Relaxed structures: Ga2Al2As3Sb

In Ga2Al2As3Sb, every Sb atom was replaced by P or Bi. Each began in the structure of Ga2Al2As3Sb, and the atoms and the lattice relaxed within its symmetry.

Ga2Al2As3Sb (Fmm2), relaxed in r2SCAN (our DFT code):
{"group": "Fmm2", "cell": {"a": 8.199, "b": 8.202, "c": 11.567}, "sites": [["Al", "8c", 0, 0.2369, 0.0046], ["As", "4a", 0, 0, 0.8746], ["As", "8b", 0.25, 0.25, 0.1246], ["Ga", "8d", 0.2386, 0, 0.7458], ["Sb", "4a", 0, 0, 0.3753]]}

Ga2Al2As3Sb (Fmm2), relaxed in LDA (VASP):
{"group": "Fmm2", "cell": {"a": 8.13, "b": 8.132, "c": 11.47}, "sites": [["Al", "8d", 0.2365, 0, 0.9952], ["As", "4a", 0, 0, 0.1261], ["As", "8b", 0.25, 0.25, 0.3749], ["Ga", "8c", 0, 0.2385, 0.2543], ["Sb", "4a", 0, 0, 0.6252]]}

Ga2Al2As3Sb (Fmm2), relaxed in WC (SIESTA):
{"group": "Fmm2", "cell": {"a": 8.229, "b": 8.232, "c": 11.613}, "sites": [["Al", "8c", 0, 0.2371, 0.0046], ["As", "4a", 0, 0, 0.8749], ["As", "8b", 0.25, 0.25, 0.1244], ["Ga", "8d", 0.2388, 0, 0.7458], ["Sb", "4a", 0, 0, 0.3755]]}

Ga2Al2As3P (Fmm2), relaxed in r2SCAN (our DFT code):
{"group": "Fmm2", "cell": {"a": 7.951, "b": 7.952, "c": 11.231}, "sites": [["Al", "8c", 0, 0.2439, 0.4979], ["As", "4a", 0, 0, 0.8756], ["As", "8b", 0.25, 0.25, 0.1248], ["Ga", "8d", 0.2443, 0, 0.2521], ["P", "4a", 0, 0, 0.375]]}

Ga2Al2As3Bi (Fmm2), relaxed in r2SCAN (our DFT code):
{"group": "Fmm2", "cell": {"a": 8.263, "b": 8.267, "c": 11.648}, "sites": [["Al", "8c", 0, 0.2323, 0.0062], ["As", "4a", 0, 0, 0.8745], ["As", "8b", 0.25, 0.25, 0.1244], ["Bi", "4a", 0, 0, 0.3759], ["Ga", "8d", 0.2346, 0, 0.7442]]}

Ga2Al2As3Bi (Fmm2), relaxed in PBEsol (our DFT code):
{"group": "Fmm2", "cell": {"a": 8.252, "b": 8.253, "c": 11.627}, "sites": [["Al", "8d", 0.2319, 0, 0.9937], ["As", "4a", 0, 0, 0.1259], ["As", "8b", 0.25, 0.25, 0.3754], ["Bi", "4a", 0, 0, 0.6241], ["Ga", "8c", 0, 0.2344, 0.2559]]}

Ga2Al2As3Bi (Fmm2), relaxed in LDA (VASP):
{"group": "Fmm2", "cell": {"a": 8.189, "b": 8.194, "c": 11.543}, "sites": [["Al", "8d", 0.2322, 0, 0.9937], ["As", "4a", 0, 0, 0.1263], ["As", "8b", 0.25, 0.25, 0.375], ["Bi", "4a", 0, 0, 0.6244], ["Ga", "8c", 0, 0.2345, 0.2559]]}

Ga2Al2As3Bi (Fmm2), relaxed in WC (SIESTA):
{"group": "Fmm2", "cell": {"a": 8.298, "b": 8.302, "c": 11.698}, "sites": [["Al", "8c", 0, 0.2322, 0.0063], ["As", "4a", 0, 0, 0.8747], ["As", "8b", 0.25, 0.25, 0.1242], ["Bi", "4a", 0, 0, 0.3762], ["Ga", "8d", 0.2346, 0, 0.7441]]}
